Hexagonal Ca3Ag3P2Bi from first principles

Ca3Ag3P2Bi was built from Ca3Ag3P2As (P-6; itself made from CaAgP by substitution) by replacing As by Bi.

PBE: plane-wave DFT (VASP), gave the structure
PET-OMat-S: machine-learned potential, relaxed for itself
r2SCAN+D3(BJ): meta-GGA DFT (VASP), relaxed for itself

Computing times, on virtual CPUs of a shared server
Method | k-points | One run
PBE (VASP) | 4×4×6 | 1.9 min on 1 CPU
r2SCAN+D3(BJ) (VASP) | 4×4×6 | 2.6 min on 2 CPUs
PET-OMat-S | n/a | under 1 s on 1 CPU
One run is the wall time to compute the 9-atom cell from scratch, at fixed geometry with those k-points, plus any analysis of its bands, orbitals and charges, which differs between methods.

The formation energy's elemental references include orthorhombic P.

Hexagonal, P-6 (No. 174), with a = 7.317 Å, c = 4.349 Å
P 1b (0, 0, 1/2), 1c (1/3, 2/3, 0)
Ca 3k (0.0184, 0.6082, 1/2)
Bi 1e (2/3, 1/3, 0)
Ag 3j (0.0192, 0.2502, 0)

Formation energy (eV/atom): PBE gives −0.662, PET-OMat-S gives −0.645, r2SCAN+D3(BJ) gives −0.765
Volume per atom (Å³): PBE gives 22.40, PET-OMat-S gives 22.51, r2SCAN+D3(BJ) gives 21.57
Bulk modulus (GPa): PET-OMat-S gives 55
Highest TO phonon at Γ (cm⁻¹): PBE gives 222, PET-OMat-S gives 221

It has no band gap in PBE.

At 0 K, PBE finds no imaginary vibration at the zone centre.